Crystal record: CaRu2Al3 (P4/mmm)

This crystal was built from MgRu2Al3 (P4/mmm) by replacing Mg by Ca.

How was it computed?
Structure relaxed by r2SCAN in our DFT code. Relaxed separately: the hybrid HSE06 (our DFT code), PBEsol (our DFT code) and the machine-learned potential PET-OMAD-S.

Computing times, on virtual CPUs of a shared AMD EPYC server
Method | k-points | One run
r2SCAN (our DFT code) | 12×12×4 | 31 s on 1 CPU
r2SCAN (VASP) | 12×12×4 | not given
PBEsol (our DFT code) | 12×12×4 | 23 s on 1 CPU
OFR2 (VASP) | 12×12×4 | not given
r2SCAN+rVV10 (our DFT code) | 12×12×4 | 25 s on 1 CPU
HSE06 (our DFT code) | 10×10×3 | 48 s on 2 CPUs
PET-OMAD-S | n/a | under 1 s on 1 CPU
One run is the wall time to compute the 6-atom cell from scratch, at fixed geometry with those k-points, plus any analysis of its bands, orbitals and charges, which differs between methods.

HSE06 tends to make a metal's bands too wide and its moments too large, so a GGA is often nearer to measurement. The density of states is a broadened average over interpolated bands, and can be 20% or more from the value at the Fermi level itself.

Where are the atoms?
The crystal is tetragonal, P4/mmm (No. 123), with a = 3.086 Å, c = 10.338 Å. Its sites are Ca 1a (0, 0, 0); Al 1d (1/2, 1/2, 1/2), 2h (1/2, 1/2, 0.2317); Ru 2g (0, 0, 0.3554).

What does the calculation predict?
Property | Method and value
Formation energy (eV/atom) | r2SCAN gives −0.542, HSE06 gives −0.619, PBEsol gives −0.477, PET-OMAD-S gives −0.491
Volume per atom (Å³) | r2SCAN gives 16.40, HSE06 gives 16.34, PBEsol gives 16.19, PET-OMAD-S gives 16.10
Bulk modulus (GPa) | HSE06 gives 113, PBEsol gives 111, PET-OMAD-S gives 107
Density of states at E_F (states/eV per atom) | r2SCAN gives 0.48, HSE06 gives 0.35, PBEsol gives 0.59
Shear modulus (GPa) | HSE06 gives 82, PBEsol gives 73, PET-OMAD-S gives 71
Debye temperature from elasticity (K) | HSE06 gives 502, PBEsol gives 473, PET-OMAD-S gives 468
Highest phonon at Γ (cm⁻¹) | r2SCAN gives 397, HSE06 gives 410, PBEsol gives 375, PET-OMAD-S gives 394

It has no band gap in r2SCAN. It has none in HSE06 either.

What is known of its stability?
At 0 K, r2SCAN finds no imaginary vibration at the zone centre.